Magnetic moments of Li2Cr3VO8 (C2/m)

The starting structure is Materials Project mp-1177800.

Method
VASP relaxed the atoms and the lattice in PBE+U, with PBE PAW potentials (Li_sv, O, V_pv, Cr_pv), a 520 eV cutoff, Gaussian smearing of 0.05 eV, U = 3.25 eV on V d, U = 3.7 eV on Cr d and 5×5×5 k-points along the computed cell's own vectors. r2SCAN was run once at that geometry, with no U, from the same starting spins. Its potential for Cr has the 3p shell in the core. The spins are collinear and spin–orbit coupling is left out, so no moment has an orbital part. An atom's moment is the part within a sphere round it, so the atoms' moments needn't add up to the cell's. In a test, such moments on V to Ni lay typically 0.2 to 0.4 μB from measured ordered moments. In a test, a search of spin orders like the one below ended with antiparallel spins for three in four known antiferromagnets, and with parallel ones for seven in eight ferromagnets.

Computing times, on virtual CPUs of a shared server
Method | k-points | Work | Runs | Total CPU time
PBE+U (VASP) | 5×5×5 | 1 cell of 14 atoms, relaxed | 8 | 2.7 h
r2SCAN (VASP) | 5×5×5 | 1 cell of 14 atoms, fixed geometry | 1 | 52 min
A total includes any relaxation, mostly from another method's geometry, and further runs for band edges, spin states, other properties or references, whose cells and meshes can differ.

The relaxed crystal lies within 0.1 Å of the higher symmetry R-3m. In a test of crystals so near a higher symmetry, about one in twenty had stopped over 1 meV per atom short of its minimum. The PBE+U formation energy is against the pure elements, each relaxed by the same method but with no U on V or Cr. It includes the fitted corrections of Wang et al. (2021) that the Materials Project uses: −0.687 eV for each O, −1.700 eV for each V and −1.999 eV for each Cr. In a test on known compounds, such values lay typically 0.05 eV per atom from measured enthalpies, and over 0.18 in one case of ten. It doesn't show whether the crystal is stable against other compounds.

Structure
The crystal is monoclinic (C2/m). Its 14-atom cell in POSCAR format:
Li2Cr3VO8
1.0
5.0812 -2.9959 -0.005
5.0812 2.9959 -0.005
-3.3426 0 4.8498
Li O V Cr
2 8 1 3
Direct
0.1297 0.1297 0.8687
0.8703 0.8703 0.1313
0.2624 0.2624 0.735
0.7376 0.7376 0.265
0.2709 0.2709 0.2873
0.7125 0.2729 0.729
0.2729 0.7125 0.729
0.7271 0.2875 0.271
0.2875 0.7271 0.271
0.7291 0.7291 0.7127
0.5 0.5 0.5
0.5 0 0.5
0 0.5 0.5
0.5 0.5 0

Spin moments in μB, in the same order of atoms:
PBE+U: 0.00 0.00 −0.01 −0.01 −0.03 0.00 0.00 0.00 0.00 −0.03 0.04 2.92 2.92 −2.89
r2SCAN: 0.00 0.00 0.00 0.00 −0.02 0.00 0.00 0.00 0.00 −0.02 0.10 2.82 2.82 −2.78

Results
Property | Method and value
Net spin moment of the 14-atom cell | PBE+U gives 3.00 μB, r2SCAN gives 3.00 μB
Formation energy | PBE+U gives −2.391 eV/atom
Volume | PBE+U gives 10.54 Å³ per atom

In PBE+U the state given has antiparallel spins that don't cancel, and a gap at the computed k-points. Its spins started with sizes of 4 μB on Cr. The crystal was first relaxed from a start with parallel spins, and two other patterns of signs were then tried at that geometry. The lower lay 3 meV per atom of Cr below the first state, so it was relaxed in its turn and is the one given. The first had parallel spins, with a net moment of 9.00 μB for this cell. So small a difference leaves the true order open. The relaxation kept the symmetry of the atoms and their starting spins. Any distortions of under 0.02 Å were then averaged out.